Relaxed structures: MgBe2As2

In MgBe2As2, every As atom was replaced by N or P. Each began in the structure of MgBe2As2, and the atoms and the lattice relaxed within its symmetry.

MgBe2As2 (P-3m1), relaxed in PBEsol (Quantum ESPRESSO):
{"group": "P-3m1", "cell": {"a": 3.767, "c": 6.397}, "sites": [["As", "2d", "1/3", "2/3", 0.2632], ["Be", "2d", "1/3", "2/3", 0.6246], ["Mg", "1a", 0, 0, 0]]}

MgBe2P2 (P-3m1), relaxed in PBEsol (Quantum ESPRESSO):
{"group": "P-3m1", "cell": {"a": 3.625, "c": 6.174}, "sites": [["Be", "2d", "1/3", "2/3", 0.626], ["Mg", "1a", 0, 0, 0], ["P", "2d", "1/3", "2/3", 0.2667]]}

MgBe2P2 (P-3m1), held on the lattice of MgBe2As2, relaxed in PBEsol (Quantum ESPRESSO):
{"group": "P-3m1", "cell": {"a": 3.767, "c": 6.397}, "sites": [["Be", "2d", "1/3", "2/3", 0.6262], ["Mg", "1a", 0, 0, 0], ["P", "2d", "1/3", "2/3", 0.2709]]}
